Relaxed structures: Ag2O

In Ag2O, a fraction x of the O atoms was replaced by S. Every composition used one cell of 12 atoms with 4 of these sites, and the atoms and the lattice relaxed.

Ag8SO3 (F-43m), unstable to distortion according to a learned potential, relaxed in PBE:
{"group": "F-43m", "cell": {"a": 9.949}, "sites": [["Ag", "16e", 0.125, 0.125, 0.375], ["Ag", "16e", 0.1313, 0.1313, 0.8687], ["O", "4b", 0, 0, 0.5], ["O", "4c", 0.25, 0.25, 0.25], ["O", "4d", 0.25, 0.25, 0.75], ["S", "4a", 0, 0, 0]]}

Ag4SO (P-43m), relaxed in PBE:
{"group": "P-43m", "cell": {"a": 5.11}, "sites": [["Ag", "4e", 0.2369, 0.2369, 0.7631], ["O", "1a", 0, 0, 0], ["S", "1b", 0.5, 0.5, 0.5]]}

Ag8S3O (F-43m), unstable to distortion according to a learned potential, relaxed in PBE:
{"group": "F-43m", "cell": {"a": 10.588}, "sites": [["Ag", "16e", 0.125, 0.125, 0.875], ["Ag", "16e", 0.1318, 0.1318, 0.3682], ["O", "4c", 0.25, 0.25, 0.25], ["S", "4a", 0, 0, 0], ["S", "4b", 0, 0, 0.5], ["S", "4d", 0.25, 0.25, 0.75]]}

Ag2S (Pn-3m), relaxed in PBE:
{"group": "Pn-3m", "origin": 2, "cell": {"a": 5.443}, "sites": [["Ag", "4c", 0, 0, 0.5], ["S", "2a", 0.25, 0.25, 0.25]]}
